Triclinic CaThIBr5 from first principles

This crystal was modelled from CaThI6 (C2/m) by replacing 83.3% of the I by Br in an ordered pattern.

We optimised the atoms and lattice with plane-wave r2SCAN+D3(BJ). For comparison we relaxed it with the hybrid HSE06+D3(BJ) and rVV10.

Computing times, on virtual CPUs of a shared AMD EPYC server
Method | k-points | One run
r2SCAN+D3(BJ) | 4×4×3 | 92 s on 1 CPU
rVV10 | 4×4×3 | 46 s on 1 CPU
r2SCAN+D4 | 4×4×3 | 51 s on 1 CPU
HSE06+D3(BJ) | 3×3×2 | 91 s on 1 CPU
One run is the wall time to compute the 8-atom cell from scratch, at fixed geometry with those k-points, plus any analysis of its bands, orbitals and charges, which differs between methods. Semilocal runs correct the energies, forces and stresses of HSE06+D3(BJ) for a coarse k-mesh, and a single run's time leaves them out.

Spin-orbit coupling is left out of the properties listed below, though the crystal holds I and Th. The formation energy's elemental references include the Br2 molecule and the I2 molecule. HSE06+D3(BJ): In tests on layered crystals, this functional made a layer's own lattice about 1% too small, and put the layers about 3% too close. The HSE06+D3(BJ) k-mesh is coarse, which can put its gap about 0.05 eV off.

Property | r2SCAN+D3(BJ) | HSE06+D3(BJ) | rVV10
Band gap (eV) | 3.78 | 4.22 | 3.10
Formation energy (eV/atom) | −2.205 | n/a | −2.061
Volume per atom (Å³) | 37.38 | 35.61 | 36.93
Bulk modulus (GPa) | n/a | 18 | 18
Harmonic-mean electron mass (m_e) | n/a | 0.839 | 1.405
Shear modulus (GPa) | n/a | 10 | 9

In r2SCAN+D3(BJ) the gap is nearly direct; the valence edge is mainly I p and Br p; the conduction edge is mainly Th d.

At 0 K, r2SCAN+D3(BJ) finds no imaginary vibration at the zone centre.

{"space_group": "P1 (No. 1)", "abc_angstrom": [7.049, 7.1, 7.139], "angles": [98.35, 97.91, 119.33], "sites": [["Ca", "1a", 0.009, 0.9982, 0.0029], ["Br", "1a", 0.2426, 0.2516, 0.741], ["Br", "1a", 0.7576, 0.7451, 0.2569], ["Br", "1a", 0.9018, 0.5848, 0.7494], ["Br", "1a", 0.0998, 0.4104, 0.2484], ["Br", "1a", 0.4201, 0.0945, 0.2522], ["I", "1a", 0.5688, 0.9214, 0.7522], ["Th", "1a", 0.5004, 0.4941, 0.497]]}